LuAlBr5Cl (P1)

This crystal was derived from YAlCl6 (C2) by replacing Y by Lu, then replacing 83.3% of the Cl by Br in an ordered pattern.

The geometry is from HSE06+D3 (VASP, 500 eV cutoff). Values from r2SCAN+D3(BJ) (our DFT code) and the machine-learned potential PET-OMat-S+D3(BJ) follow a separate relaxation.

Computing times, on virtual CPUs of a shared AMD EPYC server
Method | k-points | One run
HSE06+D3 (VASP) | 2×2×2 | not given
r2SCAN+D3(BJ) (our DFT code) | 5×5×4 | 1.8 min on 1 CPU
HSE06+BSE (VASP) | 5×5×5 | not given
PET-OMat-S+D3(BJ) | n/a | under 1 s on 1 CPU
One run is the wall time to compute the 8-atom cell from scratch, at fixed geometry with those k-points, plus any analysis of its bands, orbitals and charges, which differs between methods. Semilocal runs correct the energies, forces and stresses of HSE06+D3 (VASP) for a coarse k-mesh, and a single run's time leaves them out. The time of a method with +BSE in its name includes its semilocal bands and screening, but not the run whose gap it borrows.

The formation energy's elemental references include the Br2 molecule. HSE06+D3 (VASP): In tests on layered crystals, this functional mostly had a layer's own lattice within 1%, but put the layers 2 to 3% too far apart. The HSE06+D3 k-mesh is coarse, which can put its gap about 0.1 eV off.

data_LuAlBr5Cl
_symmetry_space_group_name_H-M 'P1'
_symmetry_Int_Tables_number 1
_cell_length_a 6.623
_cell_length_b 6.652
_cell_length_c 6.762
_cell_angle_alpha 71.11
_cell_angle_beta 80.5
_cell_angle_gamma 60.8
loop_
_atom_site_label
_atom_site_fract_x
_atom_site_fract_y
_atom_site_fract_z
Al1 0.6642 0.6708 0.0021
Br1 0.354 0.6067 0.2402
Br2 0.3596 0.0408 0.7673
Br3 0.6671 0.4352 0.777
Cl1 0.6816 0.8818 0.209
Br4 0.9598 0.2885 0.2354
Br5 0.9662 0.7512 0.7651
Lu1 0.9951 0.001 0.0039

Lu has 5 Br at 2.74 to 2.75 and 1 Cl at 2.61 Å; Al has 5 Br at 2.51 to 2.52 and 1 Cl at 2.33 Å.

Property | HSE06+D3 | r2SCAN+D3(BJ) | PET-OMat-S+D3(BJ)
Band gap (eV) | 4.91 | 4.21 | n/a
Formation energy (eV/atom) | n/a | −1.915 | −1.834
Volume per atom (Å³) | 30.75 | 29.28 | 29.09
Bulk modulus (GPa) | n/a | n/a | 16
Shear modulus (GPa) | n/a | n/a | 8

In HSE06+D3 the gap is indirect; the valence edge is mainly Br p; the conduction edge is mainly Al s and Lu d.

At 0 K, HSE06+D3 finds no imaginary vibration at the zone centre.